HfTaSi4 (C2/m)

HfTaSi4 was modelled from TiTaSi4 (C2/m; itself made from TiSi2 by substitution) by replacing Ti by Hf.

Method
The geometry is from r2SCAN (VASP, 450 eV cutoff) under symmetry constraints. Values from PBEsol (GPAW) and the machine-learned potential MACE-MPA-0 follow a separate relaxation.

Computing times, on virtual CPUs of a shared server
Method | k-points | One run
r2SCAN (VASP) | 8×8×4 | not given
r2SCAN (GPAW) | 8×8×4 | 9 min on 8 CPUs
PBEsol (GPAW) | 8×8×4 | 3.6 min on 8 CPUs
LAK (VASP) | 8×8×4 | not given
MACE-MPA-0 | n/a | under 1 s on 1 CPU
One run is the wall time to compute the 12-atom cell from scratch, at fixed geometry with those k-points, plus any analysis of its bands, orbitals and charges, which differs between methods.

The density of states is a broadened average over interpolated bands, and can be 20% or more from the value at the Fermi level itself. The k-mesh alone can make changes of about 3% in the density of states, so its trend here is hardly resolved.

Structure
data_HfTaSi4
_symmetry_space_group_name_H-M 'C2/m'
_symmetry_Int_Tables_number 12
_cell_length_a 14.356
_cell_length_b 3.601
_cell_length_c 7.199
_cell_angle_alpha 90
_cell_angle_beta 90.05
_cell_angle_gamma 90
loop_
_atom_site_label
_atom_site_fract_x
_atom_site_fract_y
_atom_site_fract_z
Si1 0.5576 0 0.3811
Si2 0.4463 0 0.1314
Si3 0.2512 0 0.3753
Si4 0.7505 0 0.1262
Hf1 0.1057 0 0.1256
Ta1 0.1103 0 0.6222

Stability
At 0 K, MACE-MPA-0 finds no imaginary vibration in a supercell of 24 atoms.

Properties
Property | r2SCAN | PBEsol | MACE-MPA-0
Formation energy (eV/atom) | −0.390 | −0.497 | −0.462
Volume per atom (Å³) | 15.50 | 15.35 | 15.35
Bulk modulus (GPa) | n/a | n/a | 165
Density of states within 0.4 eV of E_F (states/eV per atom) | 0.36 | 0.39 | n/a

It has no band gap in r2SCAN, and the states at the Fermi level are mainly Ta d, Hf d and Si p.